Relaxed structures: ScInAl2N4

A uniaxial stress strained ScInAl2N4 along [010]. Positive strain is tensile. Indices refer to the conventional cell of the ordered crystal (Pm). The atoms and the rest of the lattice relaxed, so that the only stress is the imposed one.

ScInAl2N4 (Pm), +1.2% uniaxial strain along [010], relaxed in PBE (VASP):
{"group": "Pm", "cell": {"a": 5.181, "b": 3.354, "c": 5.894, "beta": 90.17}, "sites": [["Al", "1a", 0.0015, 0, 0.6719], ["Al", "1b", 0.5055, 0.5, 0.829], ["In", "1b", 0.0087, 0.5, 0.154], ["N", "1a", 0.1054, 0, 0.3648], ["N", "1a", 0.6317, 0, 0.6934], ["N", "1b", 0.1326, 0.5, 0.8008], ["N", "1b", 0.5844, 0.5, 0.144], ["Sc", "1a", 0.5102, 0, 0.3422]]}

ScInAl2N4 (Pm), +2.4% uniaxial strain along [010], relaxed in PBE (VASP):
{"group": "Pm", "cell": {"a": 5.161, "b": 3.394, "c": 5.873, "beta": 90.19}, "sites": [["Al", "1a", 0.0018, 0, 0.6722], ["Al", "1b", 0.5057, 0.5, 0.8288], ["In", "1b", 0.0102, 0.5, 0.1551], ["N", "1a", 0.1046, 0, 0.3637], ["N", "1a", 0.6307, 0, 0.6943], ["N", "1b", 0.1316, 0.5, 0.7995], ["N", "1b", 0.5838, 0.5, 0.1451], ["Sc", "1a", 0.5116, 0, 0.3413]]}

ScInAl2N4 (Pm), +3.6% uniaxial strain along [010], relaxed in PBE (VASP):
{"group": "Pm", "cell": {"a": 5.141, "b": 3.433, "c": 5.852, "beta": 90.21}, "sites": [["Al", "1a", 0.0021, 0, 0.6726], ["Al", "1b", 0.5058, 0.5, 0.8285], ["In", "1b", 0.0117, 0.5, 0.1562], ["N", "1a", 0.1037, 0, 0.3625], ["N", "1a", 0.6297, 0, 0.6953], ["N", "1b", 0.1306, 0.5, 0.7982], ["N", "1b", 0.5831, 0.5, 0.1463], ["Sc", "1a", 0.5131, 0, 0.3404]]}

ScInAl2N4 (Pm), +3.6% uniaxial strain along [010], other dimensions held, relaxed in PBE (VASP):
{"group": "Pm", "cell": {"a": 5.199, "b": 3.433, "c": 5.914, "beta": 90.15}, "sites": [["Al", "1a", 0.0015, 0, 0.672], ["Al", "1b", 0.5054, 0.5, 0.8292], ["In", "1b", 0.01, 0.5, 0.1561], ["N", "1a", 0.1052, 0, 0.3633], ["N", "1a", 0.6308, 0, 0.6937], ["N", "1b", 0.1317, 0.5, 0.7998], ["N", "1b", 0.5842, 0.5, 0.1456], ["Sc", "1a", 0.5111, 0, 0.3404]]}
